Relaxed structures: SrCaH2B5O10Cl

In SrCaH2B5O10Cl, one B atom in 10 (site 5 of 5) was replaced by Al or Si. All runs used one cell of 40 atoms, in which the atoms and the lattice relaxed.

SrCaH2B5O10Cl (P1), relaxed in r2SCAN (VASP):
40
Lattice="-3.2243 5.6494 -0.1227 3.1891 -0.1643 -5.7774 -6.3739 -5.7765 -5.6919" pbc="T T T"
O -4.507 -0.071 -9.735
O -2.847 -1.769 -9.202
O -6.773 -0.626 -9.088
B -3.857 -2.668 -8.992
Ca -0.929 -3.299 -8.916
O -5.156 -2.26 -8.909
O -3.439 -3.941 -8.79
B -5.375 -0.795 -8.783
O -2.453 0.552 -8.698
B -4.202 -5.128 -8.353
O -5.054 -0.377 -7.406
O -0.844 0.441 -6.923
O -7.238 0.459 -6.942
B -6.019 -0.006 -6.496
B 0.375 -0.025 -6.478
Cl -4.175 2.744 -6.346
Cl -7.345 -2.887 -6.241
H -0.86 2.088 -6.188
H -4.029 -3.543 -6.084
Sr -9.445 -0.315 -5.887
Sr -3.051 -0.334 -5.868
H -2.012 3.083 -5.865
H -5.182 -2.548 -5.761
O -1.069 2.896 -5.663
O -4.238 -2.735 -5.559
O -5.621 -0.055 -5.201
O 0.772 -0.073 -5.183
B -6.257 -0.208 -3.882
B 0.137 -0.227 -3.863
O -1.302 0.074 -3.939
O -2.866 4.026 -3.529
O -3.569 -0.48 -3.292
B -3.877 3.127 -3.319
Ca -0.949 2.496 -3.243
O -1.951 -2.115 -3.113
O -3.459 1.854 -3.117
B -2.171 -0.649 -2.987
O 0.751 0.697 -2.902
B -4.222 0.667 -2.679
O -1.85 -0.231 -1.61

SrCaH2B5O10Cl (P1), relaxed in PBEsol (VASP):
40
Lattice="-3.2132 5.6542 -0.1361 3.1757 -0.1518 -5.7638 -6.3334 -5.7566 -5.6592" pbc="T T T"
O -4.476 -0.03 -9.726
O -2.814 -1.722 -9.162
O -6.737 -0.574 -9.07
B -3.829 -2.625 -8.965
Ca -0.92 -3.281 -8.883
O -5.136 -2.222 -8.906
B -5.339 -0.753 -8.769
O -3.399 -3.894 -8.735
O -2.44 0.606 -8.672
B -4.166 -5.08 -8.31
O -5.004 -0.346 -7.392
O -7.195 0.5 -6.912
O -0.834 0.475 -6.897
B -5.969 0.021 -6.477
B 0.392 -0.004 -6.461
Cl -4.145 2.81 -6.34
Cl -7.292 -2.819 -6.22
H -0.895 2.042 -6.167
H -4.042 -3.588 -6.047
Sr -3.018 -0.414 -5.852
H -2.057 3.062 -5.848
H -5.205 -2.567 -5.728
O -1.095 2.878 -5.646
O -4.243 -2.751 -5.526
O 0.8 -0.061 -5.167
O -5.561 -0.036 -5.182
B -6.212 -0.178 -3.869
B 0.149 -0.203 -3.853
O -1.29 0.097 -3.947
O -2.842 4.059 -3.519
O -3.551 -0.447 -3.29
B -3.856 3.156 -3.322
Ca -0.948 2.5 -3.24
O -1.95 -2.095 -3.126
O -3.427 1.887 -3.092
B -2.154 -0.626 -2.99
O 0.746 0.733 -2.893
B -4.193 0.701 -2.666
O -1.819 -0.219 -1.613
Sr -3.046 5.367 -0.208

Al substituting for B (site 5 of 5) in SrCaH2B5O10Cl (P1), 1 in 10, relaxed in r2SCAN (VASP):
40
Lattice="-3.3266 5.6414 -0.0603 3.3184 -0.2143 -5.9057 -6.4232 -5.7459 -5.756" pbc="T T T"
O -4.388 0.023 -10.063
O -2.873 -1.875 -9.453
B -3.83 -2.853 -9.273
O -5.153 -2.546 -9.203
O -7.034 -0.783 -9.157
O -3.387 -4.118 -9.033
Ca -0.829 -3.303 -9.047
Al -5.342 -0.849 -8.918
O -2.412 0.421 -8.815
B -4.23 -5.24 -8.474
O -4.968 -0.225 -7.367
O -7.247 0.44 -6.989
O -0.831 0.429 -7.026
B 0.37 -0.027 -6.516
B -6.002 0.066 -6.509
Cl -7.27 -2.896 -6.397
Cl -4.22 2.776 -6.4
H -0.828 2.119 -6.309
H -3.934 -3.447 -6.116
H -1.956 3.149 -6.027
Sr -6.267 -5.722 -5.949
H -5.117 -2.484 -5.805
Sr -3.045 -0.202 -5.794
O -1.04 2.915 -5.769
O -4.174 -2.652 -5.59
O -5.598 -0.025 -5.214
O 0.698 0.02 -5.2
B -6.314 -0.186 -3.968
B 0.108 -0.252 -3.866
O -1.344 0.063 -3.842
O -3.007 3.962 -3.605
Ca -1.026 2.509 -3.346
B -4.001 3.081 -3.3
O -3.621 -0.544 -3.213
O -3.579 1.795 -3.17
O -1.952 -2.136 -2.998
B -2.217 -0.673 -2.883
O 0.755 0.587 -2.835
B -4.318 0.619 -2.651
O -1.959 -0.231 -1.491

Al substituting for B (site 5 of 5) in SrCaH2B5O10Cl (P1), 1 in 10, relaxed in PBEsol (VASP):
40
Lattice="-3.3287 5.6294 -0.0649 3.3151 -0.212 -5.8974 -6.402 -5.7139 -5.7386" pbc="T T T"
O -4.378 0.064 -10.062
O -2.87 -1.84 -9.43
B -3.828 -2.828 -9.28
O -5.16 -2.531 -9.258
O -7.029 -0.765 -9.135
O -3.371 -4.086 -9.003
Ca -0.821 -3.274 -9.031
Al -5.327 -0.83 -8.916
O -2.415 0.451 -8.794
B -4.212 -5.203 -8.44
O -4.942 -0.222 -7.353
O -0.841 0.437 -7.001
O -7.23 0.46 -6.968
B 0.369 -0.02 -6.497
B -5.98 0.074 -6.496
Cl -7.149 -2.882 -6.389
Cl -4.15 2.764 -6.392
H -0.85 2.078 -6.294
H -3.897 -3.462 -6.085
H -2 3.113 -6.019
Sr -6.255 -5.692 -5.936
H -5.106 -2.497 -5.809
Sr -3.05 -0.208 -5.769
O -1.058 2.903 -5.765
O -4.146 -2.643 -5.572
O -5.571 -0.007 -5.198
O 0.708 0.041 -5.182
B -6.304 -0.16 -3.958
B 0.108 -0.232 -3.854
O -1.347 0.086 -3.838
O -3.007 3.97 -3.604
Ca -1.036 2.523 -3.354
B -4.004 3.089 -3.295
O -3.625 -0.529 -3.205
O -3.569 1.807 -3.143
O -1.96 -2.117 -3.003
B -2.216 -0.654 -2.879
O 0.747 0.598 -2.812
B -4.316 0.635 -2.634
O -1.954 -0.217 -1.486

Si substituting for B (site 5 of 5) in SrCaH2B5O10Cl (P1), 1 in 10, spin-polarized, relaxed in r2SCAN (VASP):
40
Lattice="-3.2524 5.6567 0.0357 3.2655 -0.3012 -5.8927 -6.4788 -5.9744 -5.9094" pbc="T T T"
O -4.568 -0.378 -10.037
O -2.919 -2.121 -9.442
O -3.631 -4.329 -9.176
O -7.046 -0.983 -9.218
Ca -0.903 -3.535 -9.066
B -3.904 -3.015 -9.141
O -2.53 0.242 -8.964
Si -5.481 -0.974 -8.832
O -5.159 -2.578 -8.728
B -4.469 -5.443 -8.607
O -5.15 -0.066 -7.541
O -1.019 0.043 -7.088
O -7.542 0.129 -7.113
B 0.227 -0.29 -6.616
B -6.219 0.305 -6.558
Cl -7.484 -3.171 -6.45
Cl -3.694 2.508 -6.314
H -3.399 -3.618 -6.081
H -4.856 -2.862 -5.993
H -0.071 2.303 -5.985
H -1.606 2.74 -6.005
Sr -3.221 -0.342 -5.854
O -3.965 -2.834 -5.597
O -0.731 2.883 -5.563
O -5.788 -0.304 -5.352
O 0.616 -0.197 -5.312
B -6.353 -0.393 -4.055
B 0.004 -0.353 -3.977
O -1.439 -0.043 -3.984
O -3.005 3.907 -3.479
O -3.698 -0.619 -3.34
Ca -1.142 2.347 -3.211
B -4.011 3.01 -3.229
O -2.044 -2.219 -3.121
O -3.613 1.723 -3.052
B -2.298 -0.758 -3.009
O 0.614 0.594 -3.022
B -4.398 0.493 -2.699
O -2.019 -0.284 -1.629
Sr -0.016 0.061 -0.144

Si substituting for B (site 5 of 5) in SrCaH2B5O10Cl (P1), 1 in 10, spin-polarized, relaxed in PBEsol (VASP):
40
Lattice="-3.2497 5.6535 0.0569 3.2563 -0.3268 -5.8937 -6.4482 -5.9785 -5.9293" pbc="T T T"
O -4.563 -0.408 -10.062
O -2.905 -2.15 -9.492
O -3.624 -4.358 -9.226
B -3.891 -3.037 -9.159
O -7.041 -1.014 -9.21
Ca -0.898 -3.563 -9.052
O -2.541 0.209 -8.964
Si -5.465 -0.991 -8.83
O -5.136 -2.602 -8.705
B -4.455 -5.459 -8.636
O -5.126 -0.044 -7.551
O -1.042 -0.027 -7.085
O -7.524 0.131 -7.114
B 0.217 -0.336 -6.618
B -6.2 0.312 -6.575
Cl -7.458 -3.197 -6.49
Cl -3.574 2.457 -6.295
H -3.395 -3.599 -6.095
H -4.873 -2.862 -5.967
H -1.53 2.686 -5.999
H 0.072 2.35 -5.934
Sr -3.224 -0.361 -5.836
O -3.968 -2.837 -5.573
O -0.661 2.88 -5.523
O -5.764 -0.273 -5.366
O 0.616 -0.219 -5.314
B -6.344 -0.392 -4.069
B -0.004 -0.371 -3.982
O -1.448 -0.061 -3.994
O -3.004 3.885 -3.468
O -3.703 -0.64 -3.343
Ca -1.162 2.314 -3.219
B -4.011 2.989 -3.211
O -2.05 -2.236 -3.123
B -2.299 -0.774 -3.01
O 0.592 0.579 -3.022
O -3.609 1.7 -3.03
B -4.4 0.471 -2.69
O -2.014 -0.293 -1.633
Sr -0.035 0.078 -0.139
